Relaxed structures: Ga4TeSe3

In Ga4TeSe3, one Te atom in 4 was replaced by S, Br or Bi. All runs used one cell of 32 atoms, in which the atoms and the lattice relaxed.

Ga4TeSe3 (Pmn21), relaxed in r2SCAN+D3(BJ) (our DFT code):
{"group": "Pmn2_1", "cell": {"a": 3.84, "b": 16.529, "c": 6.633}, "sites": [["Ga", "2a", 0, 0.0735, 0.6667], ["Ga", "2a", 0, 0.4272, 0.3389], ["Ga", "2a", 0, 0.5737, 0.3283], ["Ga", "2a", 0, 0.9263, 0.6662], ["Se", "2a", 0, 0.141, 0.3335], ["Se", "2a", 0, 0.3589, 0.6659], ["Se", "2a", 0, 0.8586, 0.3323], ["Te", "2a", 0, 0.6555, 0.6682]]}

Ga4TeSe3 (Pmn21), relaxed in rVV10 (our DFT code):
{"group": "Pmn2_1", "cell": {"a": 3.929, "b": 16.514, "c": 6.786}, "sites": [["Ga", "2a", 0, 0.0751, 0.6666], ["Ga", "2a", 0, 0.4257, 0.3388], ["Ga", "2a", 0, 0.5753, 0.3286], ["Ga", "2a", 0, 0.925, 0.6661], ["Se", "2a", 0, 0.1441, 0.3333], ["Se", "2a", 0, 0.3557, 0.6658], ["Se", "2a", 0, 0.8552, 0.3323], ["Te", "2a", 0, 0.6585, 0.6685]]}

Ga4TeSe3 (Pmn21), relaxed in optPBE-vdW (VASP):
{"group": "Pmn2_1", "cell": {"a": 3.923, "b": 16.863, "c": 6.777}, "sites": [["Ga", "2a", 0, 0.0735, 0.6673], ["Ga", "2a", 0, 0.4271, 0.338], ["Ga", "2a", 0, 0.5736, 0.328], ["Ga", "2a", 0, 0.9265, 0.6669], ["Se", "2a", 0, 0.1411, 0.3339], ["Se", "2a", 0, 0.3588, 0.6652], ["Se", "2a", 0, 0.8583, 0.3331], ["Te", "2a", 0, 0.6554, 0.6677]]}

S substituting for Te in Ga4TeSe3 (Pmn21), 1 in 4, relaxed in r2SCAN+D3(BJ) (our DFT code):
32
Lattice="-3.8051 -0.0013 -6.5848 3.8051 -0.0013 -6.5848 0 -16.4448 -0.0029" pbc="T T T"
Ga -0.005 -15.209 -10.979
Se 0.003 -10.609 -10.968
Te -0.003 -5.693 -10.984
Ga -0.003 -1.196 -10.973
Se 0.006 -14.077 -8.786
Ga 0.069 -9.483 -8.771
Se 0 -2.331 -8.775
Ga 0.017 -7.055 -8.746
Ga -1.903 -15.203 -7.689
Ga 1.903 -15.208 -7.683
Te -1.903 -10.841 -7.682
S 1.903 -10.49 -7.686
Se -1.903 -5.945 -7.686
Se 1.903 -5.895 -7.68
Ga -1.903 -1.19 -7.687
Ga 1.903 -1.194 -7.684
Se -1.903 -14.084 -5.486
Se 1.903 -14.065 -5.492
Ga 1.903 -9.49 -5.528
Ga -1.903 -7.065 -5.524
Ga 1.903 -7.063 -5.541
Se -1.903 -2.319 -5.491
Se 1.903 -2.325 -5.491
Ga -1.903 -9.481 -5.447
Ga 0.005 -15.208 -4.394
Se -0.003 -10.608 -4.383
Te 0.003 -5.692 -4.399
Ga 0.003 -1.195 -4.388
Se -0.006 -14.075 -2.201
Ga -0.069 -9.482 -2.186
Ga -0.017 -7.054 -2.161
Se 0 -2.33 -2.191

S substituting for Te in Ga4TeSe3 (Pmn21), 1 in 4, relaxed in rVV10 (our DFT code):
32
Lattice="-3.8928 -0.0009 -6.7365 3.8928 -0.0009 -6.7365 0 -16.436 -0.0021" pbc="T T T"
Ga -0.006 -15.174 -11.227
Se 0.005 -10.657 -11.223
Te -0.004 -5.642 -11.24
Ga -0.003 -1.217 -11.222
Se 0.006 -14.017 -8.984
Ga 0.073 -9.503 -8.974
Ga 0.02 -7.027 -8.951
Se 0.001 -2.384 -8.975
Ga -1.946 -15.174 -7.864
Ga 1.946 -15.173 -7.857
Te -1.946 -10.88 -7.86
S 1.946 -10.529 -7.867
Se -1.946 -5.893 -7.865
Se 1.946 -5.838 -7.858
Ga -1.946 -1.217 -7.862
Ga 1.946 -1.215 -7.859
Ga 1.946 -9.511 -5.659
Ga -1.946 -7.038 -5.651
Ga 1.946 -7.034 -5.671
Se -1.946 -14.026 -5.609
Se 1.946 -14.002 -5.615
Ga -1.946 -9.5 -5.574
Se -1.946 -2.368 -5.615
Se 1.946 -2.372 -5.616
Ga 0.006 -15.173 -4.491
Se -0.005 -10.656 -4.486
Te 0.004 -5.641 -4.504
Ga 0.003 -1.216 -4.486
Se -0.006 -14.016 -2.247
Ga -0.073 -9.502 -2.237
Ga -0.02 -7.026 -2.215
Se -0.001 -2.383 -2.239

S substituting for Te in Ga4TeSe3 (Pmn21), 1 in 4, relaxed in optPBE-vdW (VASP):
32
Lattice="-3.8873 -0.0011 -6.727 3.8873 -0.0011 -6.727 0 -16.7914 -0.0025" pbc="T T T"
Ga -0.005 -15.531 -11.212
Se 0.005 -10.832 -11.209
Te -0.003 -5.817 -11.225
Ga -0.003 -1.217 -11.205
Se 0.005 -14.374 -8.971
Ga 0.068 -9.681 -8.962
Se 0 -2.382 -8.962
Ga 0.016 -7.207 -8.94
Ga -1.944 -15.53 -7.852
S 1.944 -10.702 -7.857
Se -1.944 -6.07 -7.854
Ga 1.944 -15.531 -7.846
Te -1.944 -11.067 -7.849
Se 1.944 -6.022 -7.849
Ga -1.944 -1.216 -7.849
Ga 1.944 -1.217 -7.846
Ga 1.944 -9.683 -5.651
Ga 1.944 -7.209 -5.662
Se -1.944 -14.381 -5.602
Se 1.944 -14.361 -5.607
Ga -1.944 -9.678 -5.57
Ga -1.944 -7.215 -5.644
Se -1.944 -2.368 -5.605
Se 1.944 -2.373 -5.605
Ga 0.005 -15.53 -4.485
Se -0.005 -10.831 -4.482
Te 0.003 -5.815 -4.498
Ga 0.003 -1.216 -4.478
Se -0.005 -14.373 -2.244
Ga -0.068 -9.68 -2.235
Ga -0.016 -7.206 -2.213
Se 0 -2.381 -2.235

Br substituting for Te in Ga4TeSe3 (Pmn21), 1 in 4, relaxed in r2SCAN+D3(BJ) (our DFT code):
32
Lattice="-3.8336 -0.0029 -6.6385 3.8336 -0.0029 -6.6385 0 -16.3461 -0.0069" pbc="T T T"
Ga -0.005 -15.121 -11.077
Se 0.025 -10.623 -11.072
Te 0.009 -5.605 -11.08
Ga -0.003 -1.215 -11.062
Ga -0.142 -9.38 -8.967
Se 0.007 -14.004 -8.863
Ga -0.011 -6.942 -8.825
Se 0.001 -2.344 -8.848
Ga -1.917 -15.123 -7.759
Ga 1.917 -15.127 -7.752
Ga -1.917 -1.216 -7.752
Te -1.917 -10.86 -7.715
Br 1.917 -10.504 -7.749
Se 1.917 -5.877 -7.742
Se -1.917 -5.848 -7.727
Ga 1.917 -1.218 -7.75
Ga -1.917 -6.993 -5.564
Ga 1.917 -6.959 -5.558
Se -1.917 -14.001 -5.54
Se 1.917 -13.985 -5.547
Ga -1.917 -9.426 -5.5
Se -1.917 -2.325 -5.536
Se 1.917 -2.332 -5.539
Ga 1.917 -9.392 -5.333
Ga 0.005 -15.119 -4.439
Se -0.025 -10.62 -4.433
Te -0.009 -5.602 -4.441
Ga 0.003 -1.212 -4.423
Ga 0.142 -9.378 -2.329
Se -0.007 -14.001 -2.225
Ga 0.011 -6.939 -2.186
Se -0.001 -2.341 -2.21

Br substituting for Te in Ga4TeSe3 (Pmn21), 1 in 4, relaxed in rVV10 (our DFT code):
32
Lattice="-3.9258 -0.0024 -6.8057 3.9258 -0.0024 -6.8057 0 -16.3457 -0.0058" pbc="T T T"
Ga -0.007 -15.093 -11.351
Te 0.017 -5.555 -11.366
Se 0.015 -10.671 -11.342
Ga -0.004 -1.236 -11.339
Ga -0.132 -9.399 -9.182
Se 0.007 -13.956 -9.083
Se 0 -2.397 -9.073
Ga -0.002 -6.903 -9.05
Ga -1.963 -15.103 -7.952
Ga 1.963 -15.104 -7.942
Te -1.963 -10.904 -7.914
Br 1.963 -10.581 -7.945
Se -1.963 -5.802 -7.92
Se 1.963 -5.8 -7.937
Ga -1.963 -1.246 -7.947
Ga 1.963 -1.246 -7.944
Se -1.963 -13.954 -5.678
Se 1.963 -13.933 -5.684
Ga -1.963 -6.983 -5.707
Ga 1.963 -6.919 -5.708
Se -1.963 -2.375 -5.675
Se 1.963 -2.38 -5.676
Ga -1.963 -9.464 -5.634
Ga 1.963 -9.411 -5.487
Te -0.017 -5.553 -4.561
Ga 0.007 -15.09 -4.546
Se -0.015 -10.668 -4.536
Ga 0.004 -1.234 -4.534
Ga 0.132 -9.397 -2.376
Se -0.007 -13.954 -2.277
Se 0 -2.395 -2.267
Ga 0.002 -6.901 -2.244

Br substituting for Te in Ga4TeSe3 (Pmn21), 1 in 4, relaxed in optPBE-vdW (VASP):
32
Lattice="-3.9224 -0.0008 -6.7956 3.9224 -0.0008 -6.7956 0 -16.671 -0.0019" pbc="T T T"
Ga -0.006 -15.419 -11.328
Se 0.016 -10.83 -11.331
Te 0.018 -5.709 -11.349
Ga -0.004 -1.235 -11.321
Ga -0.148 -9.561 -9.175
Se 0.006 -14.282 -9.062
Se 0 -2.391 -9.057
Ga -0.009 -7.065 -9.036
Ga -1.961 -15.426 -7.933
Ga 1.961 -15.428 -7.925
Te -1.961 -11.08 -7.902
Br 1.961 -10.723 -7.94
Se -1.961 -5.958 -7.905
Se 1.961 -5.977 -7.921
Ga -1.961 -1.242 -7.932
Ga 1.961 -1.243 -7.929
Se -1.961 -14.281 -5.664
Se 1.961 -14.264 -5.668
Ga -1.961 -7.14 -5.697
Ga 1.961 -7.079 -5.687
Se -1.961 -2.373 -5.664
Se 1.961 -2.379 -5.665
Ga -1.961 -9.624 -5.631
Ga 1.961 -9.569 -5.471
Te -0.018 -5.708 -4.553
Ga 0.006 -15.418 -4.533
Se -0.016 -10.829 -4.535
Ga 0.004 -1.234 -4.525
Ga 0.148 -9.56 -2.379
Se -0.006 -14.281 -2.266
Se 0 -2.39 -2.261
Ga 0.009 -7.065 -2.241

Bi substituting for Te in Ga4TeSe3 (Pmn21), 1 in 4, relaxed in r2SCAN+D3(BJ) (our DFT code):
32
Lattice="-3.7952 0.0081 -6.678 3.7952 0.0081 -6.678 0 -16.5775 0.0192" pbc="T T T"
Ga 0.007 -15.38 -11.116
Se -0.002 -10.542 -11.091
Te -0.001 -5.664 -11.115
Ga 0.003 -1.235 -11.135
Se -0.001 -14.262 -8.9
Ga 0.131 -9.424 -8.919
Se -0.001 -2.357 -8.916
Ga 0.016 -7.002 -8.85
Ga -1.898 -15.376 -7.769
Ga 1.898 -15.382 -7.775
Te -1.898 -10.792 -7.796
Se -1.898 -5.907 -7.759
Ga -1.898 -1.233 -7.797
Ga 1.898 -1.236 -7.799
Bi 1.898 -11.131 -7.727
Se 1.898 -5.864 -7.744
Se -1.898 -14.248 -5.554
Ga 1.898 -9.48 -5.587
Ga 1.898 -7.053 -5.591
Ga -1.898 -7.041 -5.591
Se -1.898 -2.357 -5.587
Se 1.898 -2.351 -5.584
Se 1.898 -14.268 -5.55
Ga -1.898 -9.466 -5.514
Ga -0.003 -1.243 -4.457
Ga -0.007 -15.388 -4.439
Se 0.002 -10.55 -4.413
Te 0.001 -5.672 -4.437
Se 0.001 -14.27 -2.222
Ga -0.131 -9.432 -2.241
Ga -0.016 -7.01 -2.172
Se 0.001 -2.365 -2.238

Bi substituting for Te in Ga4TeSe3 (Pmn21), 1 in 4, relaxed in rVV10 (our DFT code):
32
Lattice="-3.884 0.006 -6.8379 3.884 0.006 -6.8379 0 -16.5809 0.0146" pbc="T T T"
Ga 0.007 -15.358 -11.389
Se -0.001 -10.596 -11.356
Te -0.001 -5.62 -11.385
Ga 0.003 -1.258 -11.401
Se -0.001 -14.219 -9.118
Ga 0.13 -9.448 -9.138
Ga 0.013 -6.976 -9.064
Se -0.002 -2.412 -9.129
Ga -1.942 -15.358 -7.959
Ga 1.942 -15.371 -7.967
Te -1.942 -10.852 -7.985
Ga -1.942 -1.26 -7.982
Ga 1.942 -1.27 -7.985
Bi 1.942 -11.192 -7.922
Se -1.942 -5.851 -7.943
Se 1.942 -5.819 -7.928
Se -1.942 -14.196 -5.692
Se 1.942 -14.22 -5.69
Ga -1.942 -9.498 -5.653
Ga 1.942 -9.518 -5.736
Ga -1.942 -7.022 -5.726
Ga 1.942 -7.041 -5.721
Se -1.942 -2.405 -5.719
Se 1.942 -2.403 -5.715
Ga -0.007 -15.364 -4.551
Ga -0.003 -1.264 -4.563
Se 0.001 -10.602 -4.518
Te 0.001 -5.626 -4.547
Se 0.001 -14.225 -2.281
Ga -0.13 -9.454 -2.3
Se 0.002 -2.418 -2.291
Ga -0.013 -6.982 -2.226

Bi substituting for Te in Ga4TeSe3 (Pmn21), 1 in 4, relaxed in optPBE-vdW (VASP):
32
Lattice="-3.8784 0.0086 -6.8253 3.8784 0.0086 -6.8253 0 -16.9328 0.0205" pbc="T T T"
Ga 0.007 -15.708 -11.363
Te -0.002 -5.788 -11.359
Ga 0.003 -1.255 -11.383
Se -0.002 -10.765 -11.331
Se 0 -14.567 -9.096
Ga 0.136 -9.626 -9.11
Se -0.002 -2.407 -9.117
Ga 0.015 -7.154 -9.045
Te -1.939 -11.022 -7.962
Ga -1.939 -1.257 -7.972
Ga 1.939 -1.264 -7.974
Ga -1.939 -15.708 -7.942
Ga 1.939 -15.719 -7.948
Bi 1.939 -11.368 -7.898
Se -1.939 -6.032 -7.925
Se 1.939 -5.992 -7.912
Se -1.939 -14.55 -5.677
Se 1.939 -14.571 -5.675
Ga 1.939 -9.685 -5.721
Ga -1.939 -7.192 -5.708
Ga 1.939 -7.208 -5.709
Se -1.939 -2.405 -5.711
Se 1.939 -2.401 -5.708
Ga -1.939 -9.665 -5.633
Ga -0.003 -1.263 -4.558
Ga -0.007 -15.716 -4.538
Se 0.002 -10.773 -4.506
Te 0.002 -5.796 -4.533
Se 0 -14.576 -2.271
Ga -0.136 -9.635 -2.284
Se 0.002 -2.416 -2.291
Ga -0.015 -7.162 -2.22
